Relaxed structures: Na2PdC2

In strained Na2PdC2, one Na atom in 12 was replaced by Mg, Ca or Sr. All runs used one cell of 30 atoms, in which the atoms and the lattice normal to the strained plane relaxed.

Na2PdC2 (P-3m1), under -1.2% of biaxial strain in the (0001) plane (on the ordered crystal's own axes), relaxed in PBEsol (VASP):
{"group": "P-3m1", "cell": {"a": 4.405, "c": 5.225}, "sites": [["C", "2c", 0, 0, 0.3787], ["Na", "2d", "1/3", "2/3", 0.7188], ["Pd", "1a", 0, 0, 0]]}

Na2PdC2 (P-3m1), under -1.2% of biaxial strain in the (0001) plane (on the ordered crystal's own axes), relaxed in r2SCAN (GPAW):
{"group": "P-3m1", "cell": {"a": 4.405, "c": 5.25}, "sites": [["C", "2c", 0, 0, 0.3801], ["Na", "2d", "1/3", "2/3", 0.7183], ["Pd", "1a", 0, 0, 0]]}

Mg substituting for Na in Na2PdC2 (P-3m1), under -1.2% of biaxial strain in the (0001) plane (on the ordered crystal's own axes), 1 in 12, relaxed in PBEsol (VASP):
{"group": "P31m", "cell": {"a": 7.63, "c": 10.42}, "sites": [["C", "3c", 0, 0.6679, 0.1905], ["C", "3c", 0, 0.6797, 0.3121], ["C", "3c", 0, 0.6894, 0.8126], ["C", "3c", 0, 0.6993, 0.6904], ["Mg", "1a", 0, 0, 0.6373], ["Na", "1a", 0, 0, 0.1602], ["Na", "2b", "1/3", "2/3", 0.13], ["Na", "2b", "1/3", "2/3", 0.6292], ["Na", "3c", 0, 0.3468, 0.866], ["Na", "3c", 0, 0.3501, 0.3542], ["Pd", "3c", 0, 0.6776, 0.001], ["Pd", "3c", 0, 0.6999, 0.5013]]}

Ca substituting for Na in Na2PdC2 (P-3m1), under -1.2% of biaxial strain in the (0001) plane (on the ordered crystal's own axes), 1 in 12, relaxed in PBEsol (VASP):
{"group": "P31m", "cell": {"a": 7.63, "c": 10.439}, "sites": [["C", "3c", 0, 0.6702, 0.1883], ["C", "3c", 0, 0.6708, 0.3101], ["C", "3c", 0, 0.6717, 0.6885], ["C", "3c", 0, 0.6825, 0.8104], ["Ca", "1a", 0, 0, 0.6449], ["Na", "1a", 0, 0, 0.1507], ["Na", "2b", "1/3", "2/3", 0.1351], ["Na", "2b", "1/3", "2/3", 0.6356], ["Na", "3c", 0, 0.338, 0.3538], ["Na", "3c", 0, 0.3507, 0.8712], ["Pd", "3c", 0, 0.6715, 0.4993], ["Pd", "3c", 0, 0.6801, 0.9993]]}

Sr substituting for Na in Na2PdC2 (P-3m1), under -1.2% of biaxial strain in the (0001) plane (on the ordered crystal's own axes), 1 in 12, relaxed in PBEsol (VASP):
{"group": "P31m", "cell": {"a": 7.63, "c": 10.444}, "sites": [["C", "3c", 0, 0.656, 0.6885], ["C", "3c", 0, 0.6656, 0.3097], ["C", "3c", 0, 0.6705, 0.188], ["C", "3c", 0, 0.6736, 0.8098], ["Na", "1a", 0, 0, 0.1427], ["Na", "2b", "1/3", "2/3", 0.1383], ["Na", "2b", "1/3", "2/3", 0.6401], ["Na", "3c", 0, 0.3314, 0.3516], ["Na", "3c", 0, 0.3482, 0.874], ["Pd", "3c", 0, 0.6568, 0.4985], ["Pd", "3c", 0, 0.6775, 0.999], ["Sr", "1a", 0, 0, 0.643]]}

Sr substituting for Na in Na2PdC2 (P-3m1), under -1.2% of biaxial strain in the (0001) plane (on the ordered crystal's own axes), 1 in 12, relaxed in r2SCAN (GPAW):
{"group": "P31m", "cell": {"a": 7.63, "c": 10.495}, "sites": [["C", "3c", 0, 0.6538, 0.6892], ["C", "3c", 0, 0.6642, 0.309], ["C", "3c", 0, 0.67, 0.1887], ["C", "3c", 0, 0.6722, 0.8091], ["Na", "1a", 0, 0, 0.141], ["Na", "2b", "1/3", "2/3", 0.1398], ["Na", "2b", "1/3", "2/3", 0.6415], ["Na", "3c", 0, 0.3301, 0.3506], ["Na", "3c", 0, 0.3473, 0.8745], ["Pd", "3c", 0, 0.6543, 0.4984], ["Pd", "3c", 0, 0.6764, 0.999], ["Sr", "1a", 0, 0, 0.6415]]}
